Computed properties of Al6P4AsSb (P3m1)

Al6P4AsSb was derived from In6P4AsSb (P3m1; itself made from InP by substitution) by replacing In by Al.

How was it computed?
The geometry is from r2SCAN (our DFT code, 500 eV cutoff) under symmetry constraints. Values from the hybrid HSE06 (our DFT code) follow a separate relaxation.

Computing times, on virtual CPUs of a shared AMD EPYC server
Method | k-points | One run
r2SCAN (our DFT code) | 8×8×2 | 69 s on 1 CPU
LAK (VASP) | 8×8×2 | not given
TASK (VASP) | 8×8×2 | not given
HSE06 (our DFT code) | 4×4×1 | 65 s on 1 CPU
HISS (our DFT code) | 4×4×1 | 69 s on 1 CPU
One run is the wall time to compute the 12-atom cell from scratch, at fixed geometry with those k-points, plus any analysis of its bands, orbitals and charges, which differs between methods. Semilocal runs correct the energies, forces and stresses of HSE06 (our DFT code) and HISS (our DFT code) for a coarse k-mesh, and a single run's time leaves them out.

Spin-orbit coupling is left out of the properties listed below, though the crystal holds Sb. The formation energy's elemental references include orthorhombic P. For the thermal conductivity, force constants were fitted to randomly displaced supercells, with k-meshes of their own, for the phonons' Boltzmann equation with three-phonon, four-phonon and isotope scattering. The crystal is perfect, ordered and at its 0 K volume, and conduction and scattering by electrons are left out. With r2SCAN or PBEsol, half of about 90 measured crystals came within a fifth and nine in ten within a factor of 2, not counting the softest and most anharmonic, for which no value is given. A random alloy can conduct several times less than an ordered one, and tens of times less if its masses differ widely. A learned potential lacks long-range dipole forces, and is typically 10 to 25% from DFT. The HSE06 k-mesh is coarse, which can put its gap about 0.1 eV off.

Where are the atoms?
data_Al6P4AsSb
_symmetry_space_group_name_H-M 'P3m1'
_symmetry_Int_Tables_number 156
_cell_length_a 3.966
_cell_length_b 3.966
_cell_length_c 19.623
_cell_angle_alpha 90
_cell_angle_beta 90
_cell_angle_gamma 120
loop_
_atom_site_label
_atom_site_fract_x
_atom_site_fract_y
_atom_site_fract_z
P1 0.3333 0.6667 0.28
P2 0 0 0.1199
P3 0.3333 0.6667 0.9599
P4 0 0 0.7999
As1 0.3333 0.6667 0.6353
Al1 0.3333 0.6667 0.1585
Al2 0 0 0.9984
Al3 0.3333 0.6667 0.5103
Al4 0 0 0.3178
Al5 0.3333 0.6667 0.8384
Al6 0 0 0.6785
Sb1 0 0 0.4531

What is known of its stability?
At 0 K, r2SCAN finds no imaginary vibration at the zone centre.

What does the calculation predict?
Property | r2SCAN | HSE06
Band gap (eV) | 0.54 | 0.86
Formation energy (eV/atom) | −0.595 | −0.591
Volume per atom (Å³) | 22.27 | 22.24
Mean lattice thermal conductivity at 300 K (W/(m K)) | 32.7 | n/a

In r2SCAN the gap is indirect; the valence edge is mainly Sb p; the conduction edge is mainly Al p and Al s. The machine-learned potential PET-OMAD-S disagrees on the mean lattice thermal conductivity at 300 K, giving 19.0 W/(m K). PBEsol in our DFT code disagrees on the band gap, giving 0.14 eV.